Relaxed structures from a DFT study of Be on Ga's site in ZnInGaO4 (R3m); ordered model

They can include metastable forms, forms that only their symmetry keeps from distorting, and reference structures, such as a clean host or a free molecule. Many lattices were held, and may come from another functional.

A supercell with the defect (1 Be, 8 Ga, 9 In, 36 O and 9 Zn atoms, charge -1), relaxed in r2SCAN:
63
Lattice="-4.9757 -8.6182 0 -9.9514 0 0 3.3171 -3.8303 -8.603" pbc="T T T"
Zn -3.309 -9.556 -8.584
Zn -0.02 -9.564 -8.596
Zn -4.953 -6.707 -8.583
Zn -1.668 -6.709 -8.601
Zn -3.316 -3.854 -8.596
Zn -6.634 -3.831 -8.573
O -8.301 -10.538 -8.068
O 1.644 -4.797 -8.056
O -4.952 -10.549 -8.05
O -1.667 -10.528 -8.028
O -6.635 -7.634 -8.049
O 0.006 -7.642 -8.043
O -4.975 -4.799 -8.027
O -1.639 -4.794 -8.043
O -6.626 -9.574 -6.163
O -1.85 -6.816 -6.154
Ga -8.288 -10.533 -6.101
Ga -4.928 -10.475 -6.093
O -9.963 -9.572 -6.083
O -3.314 -9.363 -6.13
Ga -6.558 -7.653 -6.093
Ga -10.031 -7.645 -6.087
O -4.788 -6.811 -6.131
O -8.297 -6.71 -6.064
Ga -1.683 -4.868 -6.088
Ga -8.286 -4.786 -6.051
O -6.631 -3.832 -6.135
O -3.317 -3.846 -6.083
O -0.005 -3.835 -6.065
Ga -11.66 -10.49 -6.05
Ga -4.961 -4.857 -6.05
Be -3.309 -7.658 -5.687
O -6.605 -7.682 -4.16
O -3.284 -1.898 -4.164
O -0.002 -1.883 -4.16
O -3.303 -7.654 -4.072
O -9.993 -7.636 -4.136
O -8.254 -4.767 -4.086
O -5.012 -4.803 -4.103
O -1.656 -4.84 -4.137
O -6.663 -1.942 -4.103
In -9.952 -9.576 -3.109
In -8.289 -6.707 -3.107
In -9.952 -3.828 -3.106
In -3.316 -3.833 -3.109
In -13.274 -9.568 -3.047
In -6.627 -9.574 -3.044
In -11.614 -6.707 -2.98
In -4.97 -6.714 -3.047
In -6.641 -3.836 -2.75
O -11.59 -8.635 -1.967
O -8.301 -8.613 -2.018
O -4.981 -8.623 -1.961
O -6.639 -5.877 -2.007
O -9.94 -5.741 -1.979
O -3.32 -5.722 -1.967
O -1.657 -2.886 -2.018
O -8.407 -2.814 -2.006
O -4.867 -2.812 -2.033
O -6.627 -3.827 -0.177
Zn -8.286 -8.62 -0.032
Zn -9.933 -5.735 0.001
Zn -1.656 -2.867 -0.032

A supercell with the defect (1 Be, 24 Ga, 25 In, 100 O and 25 Zn atoms, charge -1), relaxed in r2SCAN:
175
Lattice="-8.2929 -4.7879 8.603 0 9.5758 8.603 -8.2929 4.7879 -8.603" pbc="T T T"
Zn -8.293 4.788 -8.569
O -8.293 4.788 -6.142
Ga -9.946 3.833 -6.037
Ga -6.639 3.833 -6.037
Ga -8.293 6.697 -6.037
O -9.922 3.847 -4.093
O -6.663 3.847 -4.093
O -8.293 6.67 -4.093
In -9.951 1.905 -3.089
In -6.634 1.905 -3.089
In -11.619 4.794 -3.089
In -4.966 4.794 -3.089
In -9.961 7.666 -3.089
In -6.625 7.666 -3.089
In -13.268 1.916 -3.031
In -3.317 1.916 -3.031
In -8.293 10.533 -3.031
In -8.293 4.788 -2.723
O -8.293 2.727 -2.022
O -11.61 2.873 -1.993
O -4.975 2.873 -1.993
O -10.077 5.818 -2.022
O -6.508 5.818 -2.022
O -8.293 8.619 -1.993
O -8.293 4.788 -0.236
Zn -13.265 -0.001 0.002
Zn -9.942 0.019 -0.022
Zn -6.643 0.019 -0.022
Zn -3.32 -0.001 0.002
Zn -11.586 2.887 -0.017
Zn -8.293 2.894 -0.001
Zn -4.999 2.887 -0.017
Zn -1.659 2.876 0.002
Zn -13.247 5.744 -0.021
Zn -9.933 5.735 -0.001
Zn -6.653 5.735 -0.001
Zn -3.338 5.744 -0.022
Zn -11.598 8.601 -0.022
Zn -8.293 8.591 -0.017
Zn -4.988 8.601 -0.022
Zn -6.632 11.489 0.002
O -13.254 1.924 0.552
O -9.933 1.92 0.556
O -6.653 1.92 0.556
O -3.331 1.924 0.552
O -11.597 4.802 0.556
O -4.988 4.802 0.556
O -9.957 7.642 0.556
O -6.629 7.642 0.556
O -8.293 10.517 0.552
Ga -11.59 -0.938 2.527
Ga -8.292 -0.93 2.533
Ga -4.995 -0.938 2.527
O -13.263 0.005 2.523
O -3.322 0.005 2.523
O -9.935 0.05 2.525
O -6.65 0.05 2.525
Ga -13.239 1.932 2.517
Ga -3.346 1.932 2.517
Ga -9.885 2.007 2.522
Ga -6.7 2.007 2.522
O -14.92 2.875 2.523
O -11.578 2.891 2.497
O -5.008 2.892 2.497
O -1.665 2.875 2.523
O -8.293 3.115 2.458
Ga -14.9 4.796 2.527
Ga -11.498 4.8 2.522
Ga -5.088 4.8 2.522
Ga -1.685 4.796 2.527
O -9.742 5.625 2.459
O -6.843 5.625 2.459
O -13.217 5.735 2.525
O -3.368 5.734 2.525
Ga -13.245 7.647 2.533
Ga -9.905 7.558 2.522
Ga -6.68 7.558 2.522
Ga -3.34 7.647 2.533
O -11.575 8.58 2.525
O -8.293 8.581 2.497
O -5.011 8.58 2.525
Ga -11.603 10.507 2.527
Ga -8.293 10.5 2.517
Ga -4.982 10.507 2.527
O -9.95 11.484 2.523
O -6.635 11.484 2.523
Be -8.293 4.788 2.931
O -11.591 -0.963 4.477
O -8.293 -0.962 4.491
O -4.995 -0.963 4.477
O -13.222 1.942 4.451
O -9.91 1.942 4.478
O -6.675 1.942 4.478
O -3.364 1.942 4.451
O -14.922 4.807 4.477
O -11.566 4.81 4.479
O -8.293 4.788 4.547
O -5.019 4.81 4.478
O -1.663 4.807 4.477
O -9.949 7.612 4.478
O -6.637 7.612 4.478
O -13.272 7.663 4.491
O -3.313 7.663 4.491
O -11.624 10.52 4.477
O -8.293 10.479 4.451
O -4.961 10.52 4.477
In -9.944 0.011 5.549
In -6.642 0.011 5.549
In -11.596 2.881 5.547
In -4.99 2.881 5.547
In -13.255 5.747 5.549
In -3.33 5.747 5.549
In -11.604 8.606 5.549
In -8.293 8.602 5.547
In -4.981 8.606 5.548
In -8.293 -2.872 5.577
In -8.293 2.885 5.602
In -9.941 5.74 5.602
In -6.644 5.74 5.602
In -14.926 8.618 5.577
In -1.659 8.618 5.577
O -9.951 -1.91 6.628
O -6.634 -1.91 6.628
O -11.59 0.961 6.605
O -8.293 0.954 6.637
O -4.995 0.961 6.605
O -13.256 3.845 6.605
O -3.329 3.845 6.605
O -14.922 6.701 6.628
O -11.613 6.705 6.637
O -4.972 6.705 6.637
O -1.663 6.701 6.628
O -13.264 9.573 6.628
O -9.958 9.558 6.605
O -6.627 9.558 6.605
O -3.321 9.573 6.628
O -9.963 3.824 6.655
O -6.623 3.824 6.655
O -8.293 6.716 6.655
Zn -6.633 -1.912 8.605
Zn -8.293 0.954 8.612
Zn -9.96 3.826 8.625
Zn -6.625 3.826 8.625
Zn -11.613 6.705 8.612
Zn -8.293 6.713 8.625
Zn -4.972 6.705 8.612
Zn -1.661 6.701 8.605
O -8.293 -2.857 9.174
O -9.967 0.009 9.165
O -6.619 0.009 9.165
O -11.62 2.867 9.164
O -8.293 2.873 9.172
O -4.966 2.867 9.164
O -13.268 5.728 9.165
O -9.951 5.746 9.172
O -6.634 5.746 9.172
O -3.317 5.728 9.165
O -14.913 8.61 9.174
O -11.594 8.627 9.165
O -8.293 8.63 9.164
O -4.991 8.627 9.165
O -1.672 8.61 9.174
O -8.293 0.952 11.111
Ga -8.293 2.869 11.144
O -9.961 3.825 11.119
O -6.624 3.825 11.119
Ga -9.954 5.748 11.144
Ga -6.631 5.748 11.144
O -11.614 6.706 11.111
O -8.293 6.715 11.119
O -4.971 6.706 11.111
O -8.293 2.876 13.097
O -9.948 5.744 13.097
O -6.637 5.744 13.097
O -8.293 4.788 15.248

A supercell with the defect (1 Be, 8 Ga, 9 In, 36 O and 9 Zn atoms, charge -1), relaxed in HSE06:
63
Lattice="-4.9688 -8.6062 0 -9.9376 0 0 3.3125 -3.825 -8.6122" pbc="T T T"
Zn -6.607 -9.551 -8.606
Zn -3.304 -9.542 -8.594
Zn -0.018 -9.55 -8.602
Zn -4.948 -6.695 -8.594
Zn -1.667 -6.699 -8.609
Zn -6.625 -3.824 -8.581
Zn -3.312 -3.845 -8.602
O -8.288 -10.521 -8.055
O -4.947 -10.53 -8.038
O -1.665 -10.513 -8.02
O -6.624 -7.624 -8.038
O 0.003 -7.631 -8.033
O -4.969 -4.79 -8.019
O -1.639 -4.786 -8.034
O 1.645 -4.787 -8.049
Ga -8.277 -10.517 -6.09
Ga -4.924 -10.458 -6.083
O -9.948 -9.557 -6.075
O -6.618 -9.559 -6.144
O -3.31 -9.356 -6.109
Ga -10.017 -7.635 -6.079
Ga -6.549 -7.642 -6.083
O -4.788 -6.797 -6.11
O -1.84 -6.801 -6.129
O -8.286 -6.696 -6.06
Ga -1.683 -4.858 -6.079
O -6.625 -3.826 -6.116
O -3.313 -3.838 -6.075
O -0.004 -3.829 -6.06
Ga -11.643 -10.472 -6.044
Ga -8.275 -4.779 -6.045
Ga -4.952 -4.848 -6.044
Be -3.306 -7.646 -5.677
O -3.283 -1.895 -4.152
O -6.601 -7.669 -4.15
O -9.973 -7.627 -4.127
O -3.3 -7.643 -4.062
O -8.251 -4.764 -4.08
O -4.998 -4.794 -4.098
O -1.654 -4.824 -4.127
O -6.65 -1.932 -4.098
O -0.004 -1.883 -4.15
In -9.938 -9.561 -3.1
In -8.278 -6.697 -3.099
In -9.939 -3.822 -3.099
In -3.311 -3.826 -3.1
In -13.255 -9.554 -3.05
In -6.618 -9.559 -3.044
In -11.597 -6.696 -2.988
In -4.964 -6.703 -3.049
In -6.631 -3.829 -2.78
O -11.576 -8.618 -1.972
O -8.288 -8.6 -2.017
O -4.974 -8.609 -1.969
O -6.627 -5.853 -2.018
O -9.929 -5.733 -1.983
O -3.313 -5.716 -1.972
O -1.655 -2.878 -2.017
O -8.382 -2.813 -2.017
O -4.873 -2.813 -2.041
O -6.62 -3.821 -0.138
Zn -8.276 -8.606 -0.021
Zn -1.654 -2.862 -0.021

A supercell with the defect (1 Be, 8 Ga, 9 In, 36 O and 9 Zn atoms, charge -1), relaxed in PBEsol:
63
Lattice="-4.9748 -8.6167 0 -9.9497 0 0 3.3166 -3.8296 -8.5971" pbc="T T T"
Zn -6.615 -9.562 -8.585
Zn -3.308 -9.552 -8.565
Zn -0.019 -9.56 -8.58
Zn -4.953 -6.704 -8.565
Zn -1.667 -6.706 -8.583
Zn -3.316 -3.851 -8.58
Zn -6.633 -3.829 -8.553
O -8.3 -10.535 -8.053
O -4.951 -10.545 -8.035
O -1.667 -10.523 -8.013
O -6.634 -7.63 -8.035
O 0.005 -7.638 -8.029
O -4.973 -4.797 -8.013
O -1.639 -4.791 -8.03
O 1.643 -4.795 -8.043
O -6.625 -9.571 -6.152
Ga -8.287 -10.53 -6.086
Ga -4.927 -10.471 -6.078
O -9.962 -9.568 -6.068
O -3.315 -9.353 -6.123
Ga -10.031 -7.642 -6.073
Ga -6.556 -7.65 -6.078
O -4.781 -6.813 -6.125
O -1.856 -6.817 -6.148
Ga -1.683 -4.867 -6.073
O -6.632 -3.83 -6.126
O -3.316 -3.845 -6.069
Ga -11.659 -10.485 -6.033
O -8.296 -6.706 -6.05
Ga -4.959 -4.856 -6.034
Ga -8.285 -4.784 -6.035
O -0.005 -3.834 -6.05
Be -3.309 -7.655 -5.681
O -6.603 -7.678 -4.146
O -3.302 -7.651 -4.057
O -9.993 -7.632 -4.123
O -8.25 -4.763 -4.068
O -5.013 -4.801 -4.088
O -1.656 -4.839 -4.123
O -6.663 -1.943 -4.088
O -3.284 -1.896 -4.149
O -0.001 -1.88 -4.146
In -9.951 -9.573 -3.097
In -8.289 -6.704 -3.095
In -9.95 -3.827 -3.094
In -3.316 -3.832 -3.097
In -13.272 -9.564 -3.033
In -6.626 -9.57 -3.029
In -11.613 -6.705 -2.965
In -4.968 -6.712 -3.033
In -6.641 -3.834 -2.726
O -11.587 -8.633 -1.954
O -8.301 -8.609 -2.006
O -6.638 -5.879 -1.991
O -9.938 -5.738 -1.966
O -3.32 -5.718 -1.954
O -1.657 -2.885 -2.006
O -8.41 -2.809 -1.991
O -4.864 -2.808 -2.019
O -4.98 -8.62 -1.947
O -6.627 -3.825 -0.186
Zn -8.285 -8.616 -0.022
Zn -1.656 -2.864 -0.022
